Relaxed structures: TiCoSi

Biaxial strain was applied to TiCoSi in the (001) plane. Positive strain is tensile. The atoms and the rest of the lattice relaxed, so that the only stress is the imposed one.

TiCoSi (Pnma), -0.8% biaxial strain in the (001) plane, relaxed in r2SCAN (VASP):
{"group": "Pnma", "cell": {"a": 6.051, "b": 3.663, "c": 6.866}, "sites": [["Co", "4c", 0.1454, 0.25, 0.433], ["Si", "4c", 0.2266, 0.75, 0.6123], ["Ti", "4c", 0.0152, 0.25, 0.8077]]}

TiCoSi (Pnma), -0.8% biaxial strain in the (001) plane, relaxed in PBEsol (VASP):
{"group": "Pnma", "cell": {"a": 6.008, "b": 3.645, "c": 6.858}, "sites": [["Co", "4c", 0.1466, 0.25, 0.4342], ["Si", "4c", 0.2275, 0.75, 0.6141], ["Ti", "4c", 0.017, 0.25, 0.8089]]}

TiCoSi (Pnma), -1.6% biaxial strain in the (001) plane, relaxed in r2SCAN (VASP):
{"group": "Pnma", "cell": {"a": 6.002, "b": 3.634, "c": 6.912}, "sites": [["Co", "4c", 0.1468, 0.25, 0.4329], ["Si", "4c", 0.227, 0.75, 0.6131], ["Ti", "4c", 0.0175, 0.25, 0.8089]]}

TiCoSi (Pnma), -1.6% biaxial strain in the (001) plane, relaxed in PBEsol (VASP):
{"group": "Pnma", "cell": {"a": 5.959, "b": 3.616, "c": 6.905}, "sites": [["Co", "4c", 0.148, 0.25, 0.4341], ["Si", "4c", 0.2278, 0.75, 0.615], ["Ti", "4c", 0.0193, 0.25, 0.8102]]}

TiCoSi (Pnma), -2.4% biaxial strain in the (001) plane, relaxed in r2SCAN (VASP):
{"group": "Pnma", "cell": {"a": 5.953, "b": 3.604, "c": 6.96}, "sites": [["Co", "4c", 0.1482, 0.25, 0.4327], ["Si", "4c", 0.2272, 0.75, 0.6139], ["Ti", "4c", 0.0197, 0.25, 0.8101]]}

TiCoSi (Pnma), -2.4% biaxial strain in the (001) plane, relaxed in PBEsol (VASP):
{"group": "Pnma", "cell": {"a": 5.911, "b": 3.587, "c": 6.954}, "sites": [["Co", "4c", 0.1493, 0.25, 0.4338], ["Si", "4c", 0.2281, 0.75, 0.6156], ["Ti", "4c", 0.0216, 0.25, 0.8114]]}

TiCoSi (Pnma), -2.4% biaxial strain in the (001) plane, other dimensions held, relaxed in r2SCAN (VASP):
{"group": "Pnma", "cell": {"a": 5.953, "b": 3.604, "c": 6.821}, "sites": [["Co", "4c", 0.1471, 0.25, 0.4333], ["Si", "4c", 0.2271, 0.75, 0.6137], ["Ti", "4c", 0.0171, 0.25, 0.8095]]}

TiCoSi (Pnma), -2.4% biaxial strain in the (001) plane, other dimensions held, relaxed in PBEsol (VASP):
{"group": "Pnma", "cell": {"a": 5.911, "b": 3.587, "c": 6.812}, "sites": [["Co", "4c", 0.148, 0.25, 0.4345], ["Si", "4c", 0.228, 0.75, 0.6154], ["Ti", "4c", 0.0188, 0.25, 0.8107]]}
